Relaxed structures: MgV2S6

In MgV2S6, every V atom was replaced by As, Nb, Ta or Bi. Each began in the structure of MgV2S6, and the atoms and the lattice relaxed within its symmetry.

MgV2S6 (C2/m), relaxed in PBEsol:
{"group": "C2/m", "cell": {"a": 11.591, "b": 4.164, "c": 8.412, "beta": 100.87}, "sites": [["Mg", "2a", 0, 0, 0], ["S", "4i", 0.0647, 0, 0.7288], ["S", "4i", 0.1421, 0.5, 0.0879], ["S", "4i", 0.2198, 0, 0.3988], ["V", "4i", 0.2351, 0, 0.6883]]}

MgAs2S6 (C2/m), relaxed in r2SCAN (doubtful: it relaxed to a cell whose proportions differ from the given one's by over 8%):
{"group": "C2/m", "cell": {"a": 11.968, "b": 3.585, "c": 10.516, "beta": 115.32}, "sites": [["As", "4i", 0.1759, 0, 0.7382], ["Mg", "2a", 0, 0, 0], ["S", "4i", 0.0038, 0, 0.7457], ["S", "4i", 0.1621, 0.5, 0.0634], ["S", "4i", 0.1861, 0.5, 0.6032]]}

MgNb2S6 (C2/m), relaxed in r2SCAN:
{"group": "C2/m", "cell": {"a": 12.208, "b": 4.369, "c": 8.863, "beta": 98.52}, "sites": [["Mg", "2a", 0, 0, 0], ["Nb", "4i", 0.2435, 0, 0.6937], ["S", "4i", 0.0736, 0, 0.7488], ["S", "4i", 0.1327, 0.5, 0.0892], ["S", "4i", 0.2067, 0, 0.3954]]}

MgTa2S6 (C2/m), relaxed in r2SCAN:
{"group": "C2/m", "cell": {"a": 12.102, "b": 4.476, "c": 8.743, "beta": 99.91}, "sites": [["Mg", "2a", 0, 0, 0], ["S", "4i", 0.0654, 0, 0.7431], ["S", "4i", 0.1355, 0.5, 0.0886], ["S", "4i", 0.2256, 0, 0.3947], ["Ta", "4i", 0.237, 0, 0.6912]]}

MgBi2S6 (C2/m), relaxed in r2SCAN:
{"group": "C2/m", "cell": {"a": 13.497, "b": 3.975, "c": 8.571, "beta": 95.79}, "sites": [["Bi", "4i", 0.2372, 0, 0.7769], ["Mg", "2a", 0, 0, 0], ["S", "4i", 0.0147, 0, 0.2904], ["S", "4i", 0.1332, 0.5, 0.989], ["S", "4i", 0.1618, 0, 0.3641]]}

MgNb2S6 (C2/m), held on the lattice of MgV2S6, relaxed in PBEsol:
{"group": "C2/m", "cell": {"a": 11.591, "b": 4.164, "c": 8.412, "beta": 100.87}, "sites": [["Mg", "2a", 0, 0, 0], ["Nb", "4i", 0.2368, 0, 0.7001], ["S", "4i", 0.0527, 0, 0.7276], ["S", "4i", 0.142, 0.5, 0.057], ["S", "4i", 0.201, 0, 0.3904]]}

MgNb2S6 (C2/m), held on the lattice of MgV2S6, relaxed in r2SCAN:
{"group": "C2/m", "cell": {"a": 11.8, "b": 4.194, "c": 8.521, "beta": 100.16}, "sites": [["Mg", "2a", 0, 0, 0], ["Nb", "4i", 0.2393, 0, 0.6984], ["S", "4i", 0.0599, 0, 0.7331], ["S", "4i", 0.1398, 0.5, 0.065], ["S", "4i", 0.1982, 0, 0.3898]]}
